Relaxed structures: V5Se4

Biaxial strain was applied to V5Se4 in the (001) plane. Positive strain is tensile. The atoms and the rest of the lattice relaxed, so that the only stress is the imposed one.

V5Se4 (I4/m), +0.75% biaxial strain in the (001) plane, relaxed in r2SCAN (VASP):
{"group": "I4/m", "cell": {"a": 9.343, "c": 3.321}, "sites": [["Se", "8h", 0.0655, 0.2762, 0], ["V", "2a", 0, 0, 0], ["V", "8h", 0.1167, 0.8079, 0.5]]}

V5Se4 (I4/m), +0.75% biaxial strain in the (001) plane, relaxed in PBEsol (VASP):
{"group": "I4/m", "cell": {"a": 9.265, "c": 3.253}, "sites": [["Se", "8h", 0.0622, 0.2776, 0], ["V", "2a", 0, 0, 0], ["V", "8h", 0.1197, 0.8056, 0.5]]}

V5Se4 (I4/m), +1.5% biaxial strain in the (001) plane, relaxed in r2SCAN (VASP):
{"group": "I4/m", "cell": {"a": 9.413, "c": 3.305}, "sites": [["Se", "8h", 0.0664, 0.2754, 0], ["V", "2a", 0, 0, 0], ["V", "8h", 0.1163, 0.8076, 0.5]]}

V5Se4 (I4/m), +1.5% biaxial strain in the (001) plane, relaxed in PBEsol (VASP):
{"group": "I4/m", "cell": {"a": 9.334, "c": 3.237}, "sites": [["Se", "8h", 0.0632, 0.2768, 0], ["V", "2a", 0, 0, 0], ["V", "8h", 0.1193, 0.8053, 0.5]]}

V5Se4 (I4/m), +2.25% biaxial strain in the (001) plane, relaxed in r2SCAN (VASP):
{"group": "I4/m", "cell": {"a": 9.482, "c": 3.291}, "sites": [["Se", "8h", 0.0674, 0.2746, 0], ["V", "2a", 0, 0, 0], ["V", "8h", 0.1158, 0.8075, 0.5]]}

V5Se4 (I4/m), +2.25% biaxial strain in the (001) plane, relaxed in PBEsol (VASP):
{"group": "I4/m", "cell": {"a": 9.403, "c": 3.225}, "sites": [["Se", "8h", 0.0641, 0.2759, 0], ["V", "2a", 0, 0, 0], ["V", "8h", 0.1189, 0.805, 0.5]]}

V5Se4 (I4/m), +2.25% biaxial strain in the (001) plane, other dimensions held, relaxed in r2SCAN (VASP):
{"group": "I4/m", "cell": {"a": 9.482, "c": 3.339}, "sites": [["Se", "8h", 0.0682, 0.2739, 0], ["V", "2a", 0, 0, 0], ["V", "8h", 0.1146, 0.8091, 0.5]]}

V5Se4 (I4/m), +2.25% biaxial strain in the (001) plane, other dimensions held, relaxed in PBEsol (VASP):
{"group": "I4/m", "cell": {"a": 9.403, "c": 3.27}, "sites": [["Se", "8h", 0.0645, 0.275, 0], ["V", "2a", 0, 0, 0], ["V", "8h", 0.1183, 0.806, 0.5]]}
